Relaxed structures: SrZrO2

In SrZrO2, every Zr atom was replaced by Ti or Hf. Each began in the structure of SrZrO2, and the atoms and the lattice relaxed within its symmetry.

SrZrO2 (R3m), relaxed in vdW-DF-C09 (SIESTA):
{"group": "R3m", "cell": {"a": 3.64, "c": 19.441}, "sites": [["O", "3a", 0, 0, 0.1652], ["O", "3a", 0, 0, 0.5971], ["Sr", "3a", 0, 0, 0.994], ["Zr", "3a", 0, 0, 0.4937]]}

SrTiO2 (R3m), spin-polarized, unstable to distortion according to a learned potential, relaxed in PBEsol (VASP) (doubtful):
{"group": "R3m", "cell": {"a": 3.5, "c": 18.242}, "sites": [["O", "3a", 0, 0, 0.1504], ["O", "3a", 0, 0, 0.598], ["Sr", "3a", 0, 0, 0.004], ["Ti", "3a", 0, 0, 0.4976]]}

SrTiO2 (R3m), spin-polarized, unstable to distortion according to a learned potential, relaxed in vdW-DF-C09 (SIESTA) (doubtful):
{"group": "R3m", "cell": {"a": 3.505, "c": 18.201}, "sites": [["O", "3a", 0, 0, 0.4019], ["O", "3a", 0, 0, 0.8493], ["Sr", "3a", 0, 0, 0.9958], ["Ti", "3a", 0, 0, 0.503]]}

SrHfO2 (R3m), relaxed in r2SCAN (VASP) (doubtful):
{"group": "R3m", "cell": {"a": 3.612, "c": 19.704}, "sites": [["Hf", "3a", 0, 0, 0.4948], ["O", "3a", 0, 0, 0.1668], ["O", "3a", 0, 0, 0.5951], ["Sr", "3a", 0, 0, 0.9932]]}

SrHfO2 (R3m), relaxed in vdW-DF-C09 (SIESTA):
{"group": "R3m", "cell": {"a": 3.61, "c": 19.313}, "sites": [["Hf", "3a", 0, 0, 0.5065], ["O", "3a", 0, 0, 0.4037], ["O", "3a", 0, 0, 0.8347], ["Sr", "3a", 0, 0, 0.0051]]}

SrTiO2 (R3m), held on the lattice of SrZrO2, relaxed in r2SCAN (VASP):
{"group": "R3m", "cell": {"a": 3.654, "c": 19.918}, "sites": [["O", "3a", 0, 0, 0.4062], ["O", "3a", 0, 0, 0.8356], ["Sr", "3a", 0, 0, 0.0086], ["Ti", "3a", 0, 0, 0.4996]]}

SrTiO2 (R3m), held on the lattice of SrZrO2, relaxed in PBEsol (VASP):
{"group": "R3m", "cell": {"a": 3.633, "c": 19.679}, "sites": [["O", "3a", 0, 0, 0.4059], ["O", "3a", 0, 0, 0.8383], ["Sr", "3a", 0, 0, 0.0064], ["Ti", "3a", 0, 0, 0.4994]]}

SrTiO2 (R3m), held on the lattice of SrZrO2, relaxed in vdW-DF-C09 (SIESTA):
{"group": "R3m", "cell": {"a": 3.639, "c": 19.448}, "sites": [["O", "3a", 0, 0, 0.4055], ["O", "3a", 0, 0, 0.8409], ["Sr", "3a", 0, 0, 0.0032], ["Ti", "3a", 0, 0, 0.5004]]}
